Crystal record: Nb3V2Ni13 (Cmmm)

The starting structure is that of Nb5Ga13 (Cmmm), with Ga replaced by Ni, and the Nb on one of its sites replaced by V.

VASP relaxed the atoms and the lattice in PBE, with PBE PAW potentials (V_pv, Ni_pv, Nb_pv), a 520 eV cutoff, Gaussian smearing of 0.1 eV and 8×7×7 k-points along the computed cell's own vectors. The spins are collinear and spin–orbit coupling is left out, so no moment has an orbital part. An atom's moment is the part within a sphere round it, so the atoms' moments needn't add up to the cell's.

Computing times, on virtual CPUs of a shared server
Method | k-points | Work | Runs | Total CPU time
PBE (VASP) | 8×7×7 | 1 cell of 18 atoms, relaxed | 3 | 8 h
A total includes any relaxation, mostly from another method's geometry, and further runs for band edges, spin states, other properties or references, whose cells and meshes can differ.

The PBE formation energy is against the pure elements, each relaxed by the same method, and has no fitted corrections. In a test on known compounds, such values lay typically 0.05 eV per atom from measured enthalpies, and over 0.18 in one case of ten. It doesn't show whether the crystal is stable against other compounds.

Property | Method and value
Net spin moment of the 18-atom cell | PBE gives 0.00 μB
Formation energy | PBE gives −0.223 eV/atom
Volume | PBE gives 12.15 Å³ per atom

In PBE the state given has no atom with a moment of 0.1 μB or more, and no gap or one of under 0.1 eV. Its spins started with sizes of 2.5 μB on V and 1.5 μB on Ni. The crystal was relaxed from a start with parallel spins. No antiparallel start was tried, and one might keep its moments. The relaxation kept the symmetry of the atoms and their starting spins. Any distortions of under 0.02 Å were then averaged out.

The crystal is orthorhombic (Cmmm). Its 18-atom cell in extended XYZ format, in Å:
18
Lattice="0 0 -3.5904 -3.622 0 0 -1.811 16.8194 0" pbc="T T T"
V -1.811 13.175 -1.795
V -3.622 3.644 -1.795
Ni -1.811 1.889 -1.795
Ni -3.622 14.931 -1.795
Ni -1.811 5.388 -1.795
Ni -3.622 11.432 -1.795
Ni -1.811 9.326 -1.795
Ni 0 0 -1.795
Ni -3.622 1.892 0
Ni -1.811 14.927 0
Ni -3.622 5.407 0
Ni -1.811 11.412 0
Ni -3.622 13.171 0
Ni -1.811 3.648 0
Ni -3.622 7.493 -1.795
Nb -1.811 7.245 0
Nb -3.622 9.575 0
Nb -1.811 0 0

Spin moments in μB, in the same order of atoms:
PBE: 0.00 0.00 0.00 0.00 0.00 0.00 0.00 0.00 0.00 0.00 0.00 0.00 0.00 0.00 0.00 0.00 0.00 0.00